Relaxed structures: CrMn3Te8

In CrMn3Te8, every Cr atom was replaced by V, Mo or W. Each began in the structure of CrMn3Te8, and the atoms and the lattice relaxed within its symmetry.

CrMn3Te8 (R-3m), spin-polarized, relaxed in rev-vdW-DF2 (VASP):
{"group": "R-3m", "cell": {"a": 7.513, "c": 18.953}, "sites": [["Cr", "3b", 0, 0, 0.5], ["Mn", "9d", 0, 0.5, 0.5], ["Te", "6c", 0, 0, 0.2484], ["Te", "18h", 0.0013, 0.5007, 0.7508]]}

CrMn3Te8 (R-3m), spin-polarized, relaxed in r2SCAN+rVV10 (VASP):
{"group": "R-3m", "cell": {"a": 7.69, "c": 19.01}, "sites": [["Cr", "3b", 0, 0, 0.5], ["Mn", "9d", 0, 0.5, 0.5], ["Te", "6c", 0, 0, 0.2474], ["Te", "18h", 0.0004, 0.5002, 0.2479]]}

VMn3Te8 (R-3m), spin-polarized, relaxed in rev-vdW-DF2 (VASP):
{"group": "R-3m", "cell": {"a": 7.476, "c": 19.161}, "sites": [["Mn", "9d", 0, 0.5, 0.5], ["Te", "6c", 0, 0, 0.2486], ["Te", "18h", 0.0026, 0.5013, 0.7503], ["V", "3b", 0, 0, 0.5]]}

VMn3Te8 (R-3m), spin-polarized, relaxed in r2SCAN+rVV10 (VASP):
{"group": "R-3m", "cell": {"a": 7.652, "c": 19.157}, "sites": [["Mn", "9d", 0, 0.5, 0.5], ["Te", "6c", 0, 0, 0.248], ["Te", "18h", 0.0002, 0.5001, 0.2488], ["V", "3b", 0, 0, 0.5]]}

MoMn3Te8 (R-3m), spin-polarized, unstable to distortion according to a learned potential, relaxed in r2SCAN+rVV10 (VASP) (doubtful):
{"group": "R-3m", "cell": {"a": 7.722, "c": 19.122}, "sites": [["Mn", "9d", 0, 0.5, 0.5], ["Mo", "3b", 0, 0, 0.5], ["Te", "6c", 0, 0, 0.2474], ["Te", "18h", 0.0032, 0.5016, 0.75]]}
